Relaxed structures: MgHg2Zn2Se5

In MgHg2Zn2Se5, every Mg atom was replaced by Be, Ca or Cd. Each began in the structure of MgHg2Zn2Se5, and the atoms and the lattice relaxed within its symmetry.

MgHg2Zn2Se5 (I-4m2), relaxed in r2SCAN (our DFT code):
{"group": "I-4m2", "cell": {"a": 4.178, "c": 29.794}, "sites": [["Hg", "4e", 0, 0, 0.1051], ["Mg", "2b", 0, 0, 0.5], ["Se", "2c", 0, 0.5, 0.25], ["Se", "4f", 0, 0.5, 0.0497], ["Se", "4f", 0, 0.5, 0.6604], ["Zn", "4e", 0, 0, 0.2951]]}

MgHg2Zn2Se5 (I-4m2), relaxed in rVV10 (our DFT code):
{"group": "I-4m2", "cell": {"a": 4.236, "c": 30.223}, "sites": [["Hg", "4e", 0, 0, 0.1046], ["Mg", "2b", 0, 0, 0.5], ["Se", "2c", 0, 0.5, 0.25], ["Se", "4f", 0, 0.5, 0.0487], ["Se", "4f", 0, 0.5, 0.6603], ["Zn", "4e", 0, 0, 0.2952]]}

MgHg2Zn2Se5 (I-4m2), relaxed in LDA (CP2K):
{"group": "I-4m2", "cell": {"a": 4.13, "c": 29.335}, "sites": [["Hg", "4e", 0, 0, 0.1058], ["Mg", "2b", 0, 0, 0.5], ["Se", "2c", 0, 0.5, 0.25], ["Se", "4f", 0, 0.5, 0.0508], ["Se", "4f", 0, 0.5, 0.6607], ["Zn", "4e", 0, 0, 0.295]]}

BeHg2Zn2Se5 (I-4m2), relaxed in r2SCAN (our DFT code):
{"group": "I-4m2", "cell": {"a": 4.028, "c": 29.563}, "sites": [["Be", "2b", 0, 0, 0.5], ["Hg", "4e", 0, 0, 0.0969], ["Se", "2c", 0, 0.5, 0.25], ["Se", "4f", 0, 0.5, 0.0384], ["Se", "4f", 0, 0.5, 0.6553], ["Zn", "4e", 0, 0, 0.2977]]}

BeHg2Zn2Se5 (I-4m2), relaxed in PBEsol (VASP):
{"group": "I-4m2", "cell": {"a": 4.013, "c": 29.309}, "sites": [["Be", "2b", 0, 0, 0.5], ["Hg", "4e", 0, 0, 0.0967], ["Se", "2c", 0, 0.5, 0.25], ["Se", "4f", 0, 0.5, 0.0382], ["Se", "4f", 0, 0.5, 0.655], ["Zn", "4e", 0, 0, 0.2978]]}

BeHg2Zn2Se5 (I-4m2), relaxed in rVV10 (our DFT code):
{"group": "I-4m2", "cell": {"a": 4.075, "c": 30.099}, "sites": [["Be", "2b", 0, 0, 0.5], ["Hg", "4e", 0, 0, 0.0966], ["Se", "2c", 0, 0.5, 0.25], ["Se", "4f", 0, 0.5, 0.0376], ["Se", "4f", 0, 0.5, 0.6552], ["Zn", "4e", 0, 0, 0.2977]]}

CaHg2Zn2Se5 (I-4m2), unstable to distortion according to a learned potential, relaxed in PBEsol (VASP):
{"group": "I-4m2", "cell": {"a": 4.219, "c": 30.458}, "sites": [["Ca", "2b", 0, 0, 0.5], ["Hg", "4e", 0, 0, 0.1122], ["Se", "2c", 0, 0.5, 0.25], ["Se", "4f", 0, 0.5, 0.0596], ["Se", "4f", 0, 0.5, 0.6647], ["Zn", "4e", 0, 0, 0.2929]]}

CaHg2Zn2Se5 (I-4m2), unstable to distortion according to a learned potential, relaxed in rVV10 (our DFT code):
{"group": "I-4m2", "cell": {"a": 4.298, "c": 31.068}, "sites": [["Ca", "2b", 0, 0, 0.5], ["Hg", "4e", 0, 0, 0.1114], ["Se", "2c", 0, 0.5, 0.25], ["Se", "4f", 0, 0.5, 0.0582], ["Se", "4f", 0, 0.5, 0.6646], ["Zn", "4e", 0, 0, 0.2931]]}

CdHg2Zn2Se5 (I-4m2), relaxed in r2SCAN (our DFT code):
{"group": "I-4m2", "cell": {"a": 4.194, "c": 30.151}, "sites": [["Cd", "2b", 0, 0, 0.5], ["Hg", "4e", 0, 0, 0.1075], ["Se", "2c", 0, 0.5, 0.25], ["Se", "4f", 0, 0.5, 0.0531], ["Se", "4f", 0, 0.5, 0.6619], ["Zn", "4e", 0, 0, 0.2943]]}

CdHg2Zn2Se5 (I-4m2), relaxed in PBEsol (VASP):
{"group": "I-4m2", "cell": {"a": 4.175, "c": 29.91}, "sites": [["Cd", "2b", 0, 0, 0.5], ["Hg", "4e", 0, 0, 0.1073], ["Se", "2c", 0, 0.5, 0.25], ["Se", "4f", 0, 0.5, 0.0531], ["Se", "4f", 0, 0.5, 0.6617], ["Zn", "4e", 0, 0, 0.2944]]}

CdHg2Zn2Se5 (I-4m2), relaxed in rVV10 (our DFT code):
{"group": "I-4m2", "cell": {"a": 4.254, "c": 30.643}, "sites": [["Cd", "2b", 0, 0, 0.5], ["Hg", "4e", 0, 0, 0.1073], ["Se", "2c", 0, 0.5, 0.25], ["Se", "4f", 0, 0.5, 0.0527], ["Se", "4f", 0, 0.5, 0.662], ["Zn", "4e", 0, 0, 0.2943]]}

CdHg2Zn2Se5 (I-4m2), relaxed in LDA (CP2K):
{"group": "I-4m2", "cell": {"a": 4.136, "c": 29.643}, "sites": [["Cd", "2b", 0, 0, 0.5], ["Hg", "4e", 0, 0, 0.1073], ["Se", "2c", 0, 0.5, 0.25], ["Se", "4f", 0, 0.5, 0.0532], ["Se", "4f", 0, 0.5, 0.6617], ["Zn", "4e", 0, 0, 0.2944]]}

CdHg2Zn2Se5 (I-4m2), held on the lattice of MgHg2Zn2Se5, relaxed in r2SCAN (our DFT code):
{"group": "I-4m2", "cell": {"a": 4.178, "c": 29.795}, "sites": [["Cd", "2b", 0, 0, 0.5], ["Hg", "4e", 0, 0, 0.1076], ["Se", "2c", 0, 0.5, 0.25], ["Se", "4f", 0, 0.5, 0.0532], ["Se", "4f", 0, 0.5, 0.6621], ["Zn", "4e", 0, 0, 0.2943]]}

CdHg2Zn2Se5 (I-4m2), held on the lattice of MgHg2Zn2Se5, relaxed in PBEsol (VASP):
{"group": "I-4m2", "cell": {"a": 4.163, "c": 29.593}, "sites": [["Cd", "2b", 0, 0, 0.5], ["Hg", "4e", 0, 0, 0.1074], ["Se", "2c", 0, 0.5, 0.25], ["Se", "4f", 0, 0.5, 0.0531], ["Se", "4f", 0, 0.5, 0.6619], ["Zn", "4e", 0, 0, 0.2943]]}

CdHg2Zn2Se5 (I-4m2), held on the lattice of MgHg2Zn2Se5, relaxed in rVV10 (our DFT code):
{"group": "I-4m2", "cell": {"a": 4.237, "c": 30.224}, "sites": [["Cd", "2b", 0, 0, 0.5], ["Hg", "4e", 0, 0, 0.1074], ["Se", "2c", 0, 0.5, 0.25], ["Se", "4f", 0, 0.5, 0.0528], ["Se", "4f", 0, 0.5, 0.6622], ["Zn", "4e", 0, 0, 0.2943]]}
